Relaxed structures: CrFeB8

Films of CrFeB8 with (110) faces were cut to different thicknesses. Each has the bulk's composition, and bare surfaces. Indices refer to the conventional cell of the ordered crystal (P2/m). The in-plane lattice was held at the bulk's, and all atoms relaxed.

CrFeB8 (P2/m), relaxed in PBE (VASP):
{"group": "P2/m", "cell": {"a": 4.618, "b": 2.941, "c": 5.365, "beta": 90.3}, "sites": [["B", "2m", 0.1663, 0, 0.6307], ["B", "2m", 0.2374, 0, 0.3192], ["B", "2n", 0.2669, 0.5, 0.8137], ["B", "2n", 0.3366, 0.5, 0.1313], ["Cr", "1a", 0, 0, 0], ["Fe", "1h", 0.5, 0.5, 0.5]]}

The (110) surface of CrFeB8 (P2/m), 5.0 Å film, relaxed in PBE (VASP) (doubtful):
20
Lattice="5.3653 0.0001 0 -0.0246 5.4748 0 0 0 16.6584" pbc="T T F"
B 4.409 0.15 6.614
B 3.607 2.873 6.62
B 0.637 0.424 6.829
B 2.005 3.157 6.817
Fe 2.689 1.13 7.228
Cr 5.334 3.878 7.192
B 4.67 1.753 7.374
B 3.349 4.494 7.377
B 0.967 2.032 7.612
B 1.69 4.784 7.576
B 4.349 4.18 9.047
B 3.626 1.428 9.082
B 1.967 1.718 9.281
B 0.646 4.458 9.284
Fe 2.627 5.082 9.43
Cr 5.348 2.334 9.467
B 4.704 0.313 9.829
B 3.311 3.054 9.841
B 0.931 0.586 10.044
B 1.709 3.338 10.038

The (110) surface of CrFeB8 (P2/m), 7.4 Å film, relaxed in PBE (VASP) (doubtful):
30
Lattice="5.3653 0.0001 0 -0.0246 5.4748 0 0 0 19.1389" pbc="T T F"
B 4.398 0.1 6.606
B 3.609 2.836 6.589
B 0.623 0.388 6.847
B 2.02 3.145 6.838
Fe 2.697 1.116 7.218
Cr 5.326 3.844 7.208
B 4.667 1.715 7.375
B 3.337 4.452 7.39
B 0.965 1.984 7.599
B 1.687 4.742 7.613
B 3.635 1.379 8.999
B 4.346 4.131 8.997
B 1.954 1.665 9.181
B 0.659 4.414 9.188
Cr 5.341 2.316 9.569
Fe 2.646 5.053 9.569
B 4.657 0.218 9.951
B 3.362 2.966 9.958
B 0.97 0.501 10.142
B 1.681 3.253 10.139
B 4.351 2.648 11.54
B 3.604 5.365 11.526
B 1.979 0.18 11.749
B 0.648 2.917 11.764
Cr 5.355 0.788 11.931
Fe 2.618 3.516 11.921
B 3.296 1.487 12.301
B 4.693 4.244 12.292
B 0.917 4.532 12.533
B 1.707 1.796 12.55

The (110) surface of CrFeB8 (P2/m), 9.9 Å film, relaxed in PBE (VASP) (doubtful):
40
Lattice="5.3653 0.0001 0 -0.0246 5.4748 0 0 0 21.6194" pbc="T T F"
B 4.386 0.079 6.601
B 3.601 2.82 6.587
B 2.016 3.13 6.835
B 0.607 0.377 6.85
Fe 2.697 1.093 7.247
Cr 5.323 3.824 7.211
B 4.666 1.698 7.362
B 3.329 4.43 7.389
B 0.961 1.968 7.597
B 1.677 4.729 7.603
B 3.645 1.375 9
B 4.337 4.114 8.993
B 1.961 1.673 9.197
B 0.664 4.395 9.184
Fe 2.643 5.095 9.529
Cr 5.343 2.297 9.606
B 4.651 0.193 9.968
B 3.356 2.972 9.993
B 0.967 0.469 10.142
B 1.694 3.239 10.163
B 4.348 2.584 11.477
B 3.597 5.288 11.456
B 1.96 0.08 11.626
B 0.665 2.859 11.651
Cr 5.338 0.755 12.014
Fe 2.648 3.432 12.09
B 3.355 1.38 12.423
B 4.627 4.132 12.435
B 1.67 1.677 12.62
B 0.955 4.413 12.626
B 4.355 1.084 14.022
B 3.615 3.799 14.017
B 1.962 4.098 14.231
B 0.65 1.354 14.258
Fe 2.619 1.959 14.372
Cr 5.334 4.703 14.408
B 4.709 2.676 14.769
B 3.276 5.398 14.784
B 1.715 0.232 15.033
B 0.93 2.973 15.018
